Magnetic moments of Mn4Hf2Si3Ge (Pma2)

The starting structure is that of ScFe2Si2 (Pma2), with Fe replaced by Mn, Sc replaced by Hf, and the Si on one of its sites replaced by Ge.

VASP relaxed the atoms and the lattice in PBE, with PBE PAW potentials (Si, Mn_pv, Ge_d, Hf_pv), a 520 eV cutoff, Gaussian smearing of 0.1 eV and 5×4×4 k-points along the computed cell's own vectors. The spins are collinear and spin–orbit coupling is left out, so no moment has an orbital part. An atom's moment is the part within a sphere round it, so the atoms' moments needn't add up to the cell's. In a test, such moments on V to Ni lay typically 0.2 to 0.4 μB from measured ordered moments. In a test, a search of spin orders like the one below ended with antiparallel spins for three in four known antiferromagnets, and with parallel ones for seven in eight ferromagnets.

Computing times, on virtual CPUs of a shared server
Method | k-points | Work | Runs | Total CPU time
PBE (VASP) | 5×4×4 | 1 cell of 20 atoms, relaxed | 5 | 6 h
A total includes any relaxation, mostly from another method's geometry, and further runs for band edges, spin states, other properties or references, whose cells and meshes can differ.

The PBE formation energy is against the pure elements, each relaxed by the same method, and has no fitted corrections. In a test on known compounds, such values lay typically 0.05 eV per atom from measured enthalpies, and over 0.18 in one case of ten. It doesn't show whether the crystal is stable against other compounds.

The crystal is orthorhombic, Pma2 (No. 28), with a = 5.089 Å, b = 7.157 Å, c = 7.567 Å. These and the sites are of the conventional cell, and the computed one has 20 atoms.

Element | Site | Position | Spin moment in PBE (μB)
Si | 2c | 3/4, 0.1991, 0.5824 | −0.05
Si | 2b | 0, 1/2, 0.9546 | −0.01
Si | 2a | 0, 0, 0.0459 | −0.01
Mn | 2c | 1/4, 0.2582, 0.1139 | 0.14
Mn | 2c | 3/4, 0.2418, 0.8807 | 0.16
Mn | 2b | 0, 1/2, 0.6314 | 2.04
Mn | 2a | 0, 0, 0.3780 | 1.96
Ge | 2c | 1/4, 0.3051, 0.4180 | −0.06
Hf | 2c | 1/4, 0.6560, 0.2438 | −0.09
Hf | 2c | 1/4, 0.1474, 0.7511 | −0.10

Property | Method and value
Net spin moment of the 20-atom cell | PBE gives 7.94 μB
Formation energy | PBE gives −0.546 eV/atom
Volume | PBE gives 13.78 Å³ per atom

In PBE the state given has parallel spins, and no gap or one of under 0.1 eV. Its spins started with sizes of 4 μB on Mn. The crystal was first relaxed from a start with parallel spins, and two other patterns of signs were then tried at that geometry. The first state is the one given. The nearest other had antiparallel spins that don't cancel, with a net moment of 0.76 μB for this cell, and lay 20 meV per atom of Mn above it. An order that wasn't tried may lie lower. The relaxation kept the symmetry of the atoms and their starting spins. Any distortions of under 0.02 Å were then averaged out.